Relaxed structures: In2PAs

In In2PAs, every In atom was replaced by Al or Ga. Each began in the structure of In2PAs, and the atoms and the lattice relaxed within its symmetry.

Al2PAs (P3m1), relaxed in LDA (GPAW):
{"group": "P3m1", "cell": {"a": 3.906, "c": 6.419}, "sites": [["Al", "1a", 0, 0, 0.0078], ["Al", "1b", "1/3", "2/3", 0.4928], ["As", "1b", "1/3", "2/3", 0.8736], ["P", "1a", 0, 0, 0.3759]]}

Ga2PAs (P3m1), held on the lattice of In2PAs, relaxed in PBE (Quantum ESPRESSO):
{"group": "P3m1", "cell": {"a": 4.284, "c": 7.041}, "sites": [["As", "1b", "1/3", "2/3", 0.8766], ["Ga", "1a", 0, 0, 0.0078], ["Ga", "1b", "1/3", "2/3", 0.4922], ["P", "1a", 0, 0, 0.3733]]}

Ga2PAs (P3m1), held on the lattice of In2PAs, relaxed in LDA (GPAW):
{"group": "P3m1", "cell": {"a": 4.174, "c": 6.861}, "sites": [["As", "1b", "1/3", "2/3", 0.8758], ["Ga", "1a", 0, 0, 0.0068], ["Ga", "1b", "1/3", "2/3", 0.4934], ["P", "1a", 0, 0, 0.374]]}
